Relaxed structures: ScRhPt2

A uniaxial stress strained ScRhPt2 along [100]. Positive strain is tensile. The atoms and the rest of the lattice relaxed, so that the only stress is the imposed one.

ScRhPt2 (P4/mmm), relaxed in OFR2 (VASP):
{"group": "P4/mmm", "cell": {"a": 3.912, "c": 3.978}, "sites": [["Pt", "2e", 0, 0.5, 0.5], ["Rh", "1c", 0.5, 0.5, 0], ["Sc", "1a", 0, 0, 0]]}

ScRhPt2 (P4/mmm), relaxed in revTPSS (VASP):
{"group": "P4/mmm", "cell": {"a": 3.908, "c": 3.982}, "sites": [["Pt", "2e", 0, 0.5, 0.5], ["Rh", "1c", 0.5, 0.5, 0], ["Sc", "1a", 0, 0, 0]]}

ScRhPt2 (P4/mmm), relaxed in HISS (our DFT code):
{"group": "P4/mmm", "cell": {"a": 3.896, "c": 3.992}, "sites": [["Pt", "2e", 0, 0.5, 0.5], ["Rh", "1c", 0.5, 0.5, 0], ["Sc", "1a", 0, 0, 0]]}

ScRhPt2 (P4/mmm), relaxed in optB88-vdW (CP2K):
{"group": "P4/mmm", "cell": {"a": 3.956, "c": 4.028}, "sites": [["Pt", "2e", 0, 0.5, 0.5], ["Rh", "1c", 0.5, 0.5, 0], ["Sc", "1a", 0, 0, 0]]}

ScRhPt2 (P4/mmm), -2% uniaxial strain along [100], relaxed in r2SCAN (our DFT code):
{"group": "Pmmm", "cell": {"a": 3.847, "b": 3.953, "c": 4.025}, "sites": [["Pt", "1d", 0.5, 0, 0.5], ["Pt", "1g", 0, 0.5, 0.5], ["Rh", "1f", 0.5, 0.5, 0], ["Sc", "1a", 0, 0, 0]]}

ScRhPt2 (P4/mmm), -2% uniaxial strain along [100], relaxed in PBEsol (our DFT code):
{"group": "Pmmm", "cell": {"a": 3.821, "b": 3.928, "c": 3.997}, "sites": [["Pt", "1d", 0.5, 0, 0.5], ["Pt", "1g", 0, 0.5, 0.5], ["Rh", "1f", 0.5, 0.5, 0], ["Sc", "1a", 0, 0, 0]]}

ScRhPt2 (P4/mmm), -2% uniaxial strain along [100], relaxed in OFR2 (VASP):
{"group": "Pmmm", "cell": {"a": 3.833, "b": 3.94, "c": 4.006}, "sites": [["Pt", "1d", 0.5, 0, 0.5], ["Pt", "1g", 0, 0.5, 0.5], ["Rh", "1f", 0.5, 0.5, 0], ["Sc", "1a", 0, 0, 0]]}

ScRhPt2 (P4/mmm), -2% uniaxial strain along [100], relaxed in revTPSS (VASP):
{"group": "Pmmm", "cell": {"a": 3.83, "b": 3.938, "c": 4.009}, "sites": [["Pt", "1d", 0.5, 0, 0.5], ["Pt", "1g", 0, 0.5, 0.5], ["Rh", "1f", 0.5, 0.5, 0], ["Sc", "1a", 0, 0, 0]]}

ScRhPt2 (P4/mmm), -2% uniaxial strain along [100], relaxed in HSE06 (our DFT code):
{"group": "Pmmm", "cell": {"a": 3.832, "b": 3.936, "c": 4.021}, "sites": [["Pt", "1d", 0.5, 0, 0.5], ["Pt", "1g", 0, 0.5, 0.5], ["Rh", "1f", 0.5, 0.5, 0], ["Sc", "1a", 0, 0, 0]]}

ScRhPt2 (P4/mmm), -2% uniaxial strain along [100], relaxed in HISS (our DFT code):
{"group": "Pmmm", "cell": {"a": 3.818, "b": 3.924, "c": 4.017}, "sites": [["Pt", "1d", 0.5, 0, 0.5], ["Pt", "1g", 0, 0.5, 0.5], ["Rh", "1f", 0.5, 0.5, 0], ["Sc", "1a", 0, 0, 0]]}

ScRhPt2 (P4/mmm), -2% uniaxial strain along [100], relaxed in optB88-vdW (CP2K):
{"group": "Pmmm", "cell": {"a": 3.877, "b": 3.984, "c": 4.056}, "sites": [["Pt", "1d", 0.5, 0, 0.5], ["Pt", "1g", 0, 0.5, 0.5], ["Rh", "1f", 0.5, 0.5, 0], ["Sc", "1a", 0, 0, 0]]}

ScRhPt2 (P4/mmm), -1% uniaxial strain along [100], relaxed in r2SCAN (our DFT code):
{"group": "Pmmm", "cell": {"a": 3.886, "b": 3.939, "c": 4.011}, "sites": [["Pt", "1d", 0.5, 0, 0.5], ["Pt", "1g", 0, 0.5, 0.5], ["Rh", "1f", 0.5, 0.5, 0], ["Sc", "1a", 0, 0, 0]]}

ScRhPt2 (P4/mmm), -1% uniaxial strain along [100], relaxed in PBEsol (our DFT code):
{"group": "Pmmm", "cell": {"a": 3.86, "b": 3.913, "c": 3.983}, "sites": [["Pt", "1d", 0.5, 0, 0.5], ["Pt", "1g", 0, 0.5, 0.5], ["Rh", "1f", 0.5, 0.5, 0], ["Sc", "1a", 0, 0, 0]]}

ScRhPt2 (P4/mmm), -1% uniaxial strain along [100], relaxed in OFR2 (VASP):
{"group": "Pmmm", "cell": {"a": 3.872, "b": 3.925, "c": 3.991}, "sites": [["Pt", "1d", 0.5, 0, 0.5], ["Pt", "1g", 0, 0.5, 0.5], ["Rh", "1f", 0.5, 0.5, 0], ["Sc", "1a", 0, 0, 0]]}

ScRhPt2 (P4/mmm), -1% uniaxial strain along [100], relaxed in revTPSS (VASP):
{"group": "Pmmm", "cell": {"a": 3.869, "b": 3.922, "c": 3.995}, "sites": [["Pt", "1d", 0.5, 0, 0.5], ["Pt", "1g", 0, 0.5, 0.5], ["Rh", "1f", 0.5, 0.5, 0], ["Sc", "1a", 0, 0, 0]]}

ScRhPt2 (P4/mmm), -1% uniaxial strain along [100], relaxed in HSE06 (our DFT code):
{"group": "Pmmm", "cell": {"a": 3.871, "b": 3.923, "c": 4.006}, "sites": [["Pt", "1d", 0.5, 0, 0.5], ["Pt", "1g", 0, 0.5, 0.5], ["Rh", "1f", 0.5, 0.5, 0], ["Sc", "1a", 0, 0, 0]]}

ScRhPt2 (P4/mmm), -1% uniaxial strain along [100], relaxed in HISS (our DFT code):
{"group": "Pmmm", "cell": {"a": 3.857, "b": 3.909, "c": 4.004}, "sites": [["Pt", "1d", 0.5, 0, 0.5], ["Pt", "1g", 0, 0.5, 0.5], ["Rh", "1f", 0.5, 0.5, 0], ["Sc", "1a", 0, 0, 0]]}

ScRhPt2 (P4/mmm), -1% uniaxial strain along [100], relaxed in optB88-vdW (CP2K):
{"group": "Pmmm", "cell": {"a": 3.916, "b": 3.969, "c": 4.042}, "sites": [["Pt", "1d", 0.5, 0, 0.5], ["Pt", "1g", 0, 0.5, 0.5], ["Rh", "1f", 0.5, 0.5, 0], ["Sc", "1a", 0, 0, 0]]}

ScRhPt2 (P4/mmm), +1% uniaxial strain along [100], relaxed in r2SCAN (our DFT code):
{"group": "Pmmm", "cell": {"a": 3.912, "b": 3.965, "c": 3.984}, "sites": [["Pt", "1d", 0.5, 0, 0.5], ["Pt", "1g", 0, 0.5, 0.5], ["Rh", "1f", 0.5, 0.5, 0], ["Sc", "1a", 0, 0, 0]]}

ScRhPt2 (P4/mmm), +1% uniaxial strain along [100], relaxed in PBEsol (our DFT code):
{"group": "Pmmm", "cell": {"a": 3.886, "b": 3.938, "c": 3.957}, "sites": [["Pt", "1d", 0.5, 0, 0.5], ["Pt", "1g", 0, 0.5, 0.5], ["Rh", "1f", 0.5, 0.5, 0], ["Sc", "1a", 0, 0, 0]]}

ScRhPt2 (P4/mmm), +1% uniaxial strain along [100], relaxed in OFR2 (VASP):
{"group": "Pmmm", "cell": {"a": 3.899, "b": 3.951, "c": 3.965}, "sites": [["Pt", "1d", 0.5, 0, 0.5], ["Pt", "1g", 0, 0.5, 0.5], ["Rh", "1f", 0.5, 0.5, 0], ["Sc", "1a", 0, 0, 0]]}

ScRhPt2 (P4/mmm), +1% uniaxial strain along [100], relaxed in revTPSS (VASP):
{"group": "Pmmm", "cell": {"a": 3.895, "b": 3.947, "c": 3.969}, "sites": [["Pt", "1d", 0.5, 0, 0.5], ["Pt", "1g", 0, 0.5, 0.5], ["Rh", "1f", 0.5, 0.5, 0], ["Sc", "1a", 0, 0, 0]]}

ScRhPt2 (P4/mmm), +1% uniaxial strain along [100], relaxed in HSE06 (our DFT code):
{"group": "Pmmm", "cell": {"a": 3.899, "b": 3.95, "c": 3.979}, "sites": [["Pt", "1d", 0.5, 0, 0.5], ["Pt", "1g", 0, 0.5, 0.5], ["Rh", "1f", 0.5, 0.5, 0], ["Sc", "1a", 0, 0, 0]]}

ScRhPt2 (P4/mmm), +1% uniaxial strain along [100], relaxed in HISS (our DFT code):
{"group": "Pmmm", "cell": {"a": 3.884, "b": 3.935, "c": 3.977}, "sites": [["Pt", "1d", 0.5, 0, 0.5], ["Pt", "1g", 0, 0.5, 0.5], ["Rh", "1f", 0.5, 0.5, 0], ["Sc", "1a", 0, 0, 0]]}

ScRhPt2 (P4/mmm), +1% uniaxial strain along [100], relaxed in optB88-vdW (CP2K):
{"group": "Pmmm", "cell": {"a": 3.943, "b": 3.995, "c": 4.014}, "sites": [["Pt", "1d", 0.5, 0, 0.5], ["Pt", "1g", 0, 0.5, 0.5], ["Rh", "1f", 0.5, 0.5, 0], ["Sc", "1a", 0, 0, 0]]}

ScRhPt2 (P4/mmm), +2% uniaxial strain along [100], relaxed in r2SCAN (our DFT code):
{"group": "Pmmm", "cell": {"a": 3.9, "b": 3.971, "c": 4.004}, "sites": [["Pt", "1f", 0.5, 0.5, 0], ["Pt", "1g", 0, 0.5, 0.5], ["Rh", "1d", 0.5, 0, 0.5], ["Sc", "1a", 0, 0, 0]]}

ScRhPt2 (P4/mmm), +2% uniaxial strain along [100], relaxed in PBEsol (our DFT code):
{"group": "Pmmm", "cell": {"a": 3.874, "b": 3.945, "c": 3.977}, "sites": [["Pt", "1f", 0.5, 0.5, 0], ["Pt", "1g", 0, 0.5, 0.5], ["Rh", "1d", 0.5, 0, 0.5], ["Sc", "1a", 0, 0, 0]]}

ScRhPt2 (P4/mmm), +2% uniaxial strain along [100], relaxed in OFR2 (VASP):
{"group": "Pmmm", "cell": {"a": 3.887, "b": 3.952, "c": 3.99}, "sites": [["Pt", "1f", 0.5, 0.5, 0], ["Pt", "1g", 0, 0.5, 0.5], ["Rh", "1d", 0.5, 0, 0.5], ["Sc", "1a", 0, 0, 0]]}

ScRhPt2 (P4/mmm), +2% uniaxial strain along [100], relaxed in revTPSS (VASP):
{"group": "Pmmm", "cell": {"a": 3.883, "b": 3.958, "c": 3.986}, "sites": [["Pt", "1f", 0.5, 0.5, 0], ["Pt", "1g", 0, 0.5, 0.5], ["Rh", "1d", 0.5, 0, 0.5], ["Sc", "1a", 0, 0, 0]]}

ScRhPt2 (P4/mmm), +2% uniaxial strain along [100], relaxed in HSE06 (our DFT code):
{"group": "Pmmm", "cell": {"a": 3.887, "b": 3.967, "c": 3.989}, "sites": [["Pt", "1f", 0.5, 0.5, 0], ["Pt", "1g", 0, 0.5, 0.5], ["Rh", "1d", 0.5, 0, 0.5], ["Sc", "1a", 0, 0, 0]]}

ScRhPt2 (P4/mmm), +2% uniaxial strain along [100], relaxed in optB88-vdW (CP2K):
{"group": "Pmmm", "cell": {"a": 3.931, "b": 4.002, "c": 4.035}, "sites": [["Pt", "1f", 0.5, 0.5, 0], ["Pt", "1g", 0, 0.5, 0.5], ["Rh", "1d", 0.5, 0, 0.5], ["Sc", "1a", 0, 0, 0]]}

ScRhPt2 (P4/mmm), +2% uniaxial strain along [100], other dimensions held, relaxed in r2SCAN (our DFT code):
{"group": "Pmmm", "cell": {"a": 3.925, "b": 3.997, "c": 4.004}, "sites": [["Pt", "1f", 0.5, 0.5, 0], ["Pt", "1g", 0, 0.5, 0.5], ["Rh", "1d", 0.5, 0, 0.5], ["Sc", "1a", 0, 0, 0]]}

ScRhPt2 (P4/mmm), +2% uniaxial strain along [100], other dimensions held, relaxed in PBEsol (our DFT code):
{"group": "Pmmm", "cell": {"a": 3.899, "b": 3.97, "c": 3.977}, "sites": [["Pt", "1f", 0.5, 0.5, 0], ["Pt", "1g", 0, 0.5, 0.5], ["Rh", "1d", 0.5, 0, 0.5], ["Sc", "1a", 0, 0, 0]]}

ScRhPt2 (P4/mmm), +2% uniaxial strain along [100], other dimensions held, relaxed in OFR2 (VASP):
{"group": "Pmmm", "cell": {"a": 3.912, "b": 3.978, "c": 3.99}, "sites": [["Pt", "1f", 0.5, 0.5, 0], ["Pt", "1g", 0, 0.5, 0.5], ["Rh", "1d", 0.5, 0, 0.5], ["Sc", "1a", 0, 0, 0]]}

ScRhPt2 (P4/mmm), +2% uniaxial strain along [100], other dimensions held, relaxed in revTPSS (VASP):
{"group": "Pmmm", "cell": {"a": 3.908, "b": 3.982, "c": 3.986}, "sites": [["Pt", "1f", 0.5, 0.5, 0], ["Pt", "1g", 0, 0.5, 0.5], ["Rh", "1d", 0.5, 0, 0.5], ["Sc", "1a", 0, 0, 0]]}

ScRhPt2 (P4/mmm), +2% uniaxial strain along [100], other dimensions held, relaxed in HSE06 (our DFT code):
{"group": "Pmmm", "cell": {"a": 3.911, "b": 3.989, "c": 3.992}, "sites": [["Pt", "1d", 0.5, 0, 0.5], ["Pt", "1g", 0, 0.5, 0.5], ["Rh", "1f", 0.5, 0.5, 0], ["Sc", "1a", 0, 0, 0]]}

ScRhPt2 (P4/mmm), +2% uniaxial strain along [100], other dimensions held, relaxed in HISS (our DFT code):
{"group": "Pmmm", "cell": {"a": 3.896, "b": 3.973, "c": 3.992}, "sites": [["Pt", "1d", 0.5, 0, 0.5], ["Pt", "1g", 0, 0.5, 0.5], ["Rh", "1f", 0.5, 0.5, 0], ["Sc", "1a", 0, 0, 0]]}

ScRhPt2 (P4/mmm), +2% uniaxial strain along [100], other dimensions held, relaxed in optB88-vdW (CP2K):
{"group": "Pmmm", "cell": {"a": 3.956, "b": 4.028, "c": 4.035}, "sites": [["Pt", "1f", 0.5, 0.5, 0], ["Pt", "1g", 0, 0.5, 0.5], ["Rh", "1d", 0.5, 0, 0.5], ["Sc", "1a", 0, 0, 0]]}
